Relaxed structures: Co2PtCu4Al3

In Co2PtCu4Al3, one Cu atom in 12 (site 4 of 4) was replaced by Ni or Zn. All runs used one cell of 30 atoms, in which the atoms and the lattice relaxed.

Ni substituting for Cu (site 4 of 4) in Co2PtCu4Al3 (P3m1), 1 in 12, spin-polarized, relaxed in r2SCAN:
{"group": "P31m", "cell": {"a": 7.021, "c": 9.982}, "sites": [["Al", "1a", 0, 0, 0.308], ["Al", "2b", "1/3", "2/3", 0.3029], ["Al", "3c", 0, 0.3339, 0.1538], ["Al", "3c", 0, 0.6666, 0.7097], ["Co", "3c", 0, 0.3275, 0.6408], ["Co", "3c", 0, 0.6673, 0.9782], ["Cu", "1a", 0, 0, 0.0632], ["Cu", "2b", "1/3", "2/3", 0.0598], ["Cu", "2b", "1/3", "2/3", 0.5402], ["Cu", "3c", 0, 0.3303, 0.4038], ["Cu", "3c", 0, 0.3344, 0.9089], ["Ni", "1a", 0, 0, 0.5431], ["Pt", "1a", 0, 0, 0.8011], ["Pt", "2b", "1/3", "2/3", 0.7966]]}

Ni substituting for Cu (site 4 of 4) in Co2PtCu4Al3 (P3m1), 1 in 12, spin-polarized, relaxed in PBEsol:
{"group": "P31m", "cell": {"a": 6.943, "c": 9.792}, "sites": [["Al", "1a", 0, 0, 0.3112], ["Al", "2b", "1/3", "2/3", 0.3059], ["Al", "3c", 0, 0.3326, 0.153], ["Al", "3c", 0, 0.6631, 0.6849], ["Co", "3c", 0, 0.3262, 0.6544], ["Co", "3c", 0, 0.6667, 0.9714], ["Cu", "1a", 0, 0, 0.063], ["Cu", "2b", "1/3", "2/3", 0.0603], ["Cu", "2b", "1/3", "2/3", 0.543], ["Cu", "3c", 0, 0.3318, 0.4137], ["Cu", "3c", 0, 0.3337, 0.9087], ["Ni", "1a", 0, 0, 0.5473], ["Pt", "1a", 0, 0, 0.8028], ["Pt", "2b", "1/3", "2/3", 0.7996]]}

Zn substituting for Cu (site 4 of 4) in Co2PtCu4Al3 (P3m1), 1 in 12, spin-polarized, relaxed in r2SCAN:
{"group": "P31m", "cell": {"a": 7.045, "c": 10.022}, "sites": [["Al", "1a", 0, 0, 0.7042], ["Al", "2b", "1/3", "2/3", 0.697], ["Al", "3c", 0, 0.3344, 0.847], ["Al", "3c", 0, 0.6659, 0.2837], ["Co", "3c", 0, 0.3356, 0.3578], ["Co", "3c", 0, 0.6659, 0.0219], ["Cu", "1a", 0, 0, 0.9429], ["Cu", "2b", "1/3", "2/3", 0.4591], ["Cu", "2b", "1/3", "2/3", 0.9395], ["Cu", "3c", 0, 0.3325, 0.0911], ["Cu", "3c", 0, 0.3343, 0.5969], ["Pt", "1a", 0, 0, 0.2041], ["Pt", "2b", "1/3", "2/3", 0.2012], ["Zn", "1a", 0, 0, 0.4604]]}

Zn substituting for Cu (site 4 of 4) in Co2PtCu4Al3 (P3m1), 1 in 12, spin-polarized, relaxed in PBEsol:
{"group": "P31m", "cell": {"a": 6.961, "c": 9.827}, "sites": [["Al", "1a", 0, 0, 0.2983], ["Al", "2b", "1/3", "2/3", 0.3066], ["Al", "3c", 0, 0.3349, 0.1517], ["Al", "3c", 0, 0.6627, 0.6911], ["Co", "3c", 0, 0.331, 0.6561], ["Co", "3c", 0, 0.6656, 0.9717], ["Cu", "1a", 0, 0, 0.057], ["Cu", "2b", "1/3", "2/3", 0.0606], ["Cu", "2b", "1/3", "2/3", 0.5443], ["Cu", "3c", 0, 0.3325, 0.9082], ["Cu", "3c", 0, 0.3344, 0.4133], ["Pt", "1a", 0, 0, 0.7996], ["Pt", "2b", "1/3", "2/3", 0.8014], ["Zn", "1a", 0, 0, 0.5431]]}
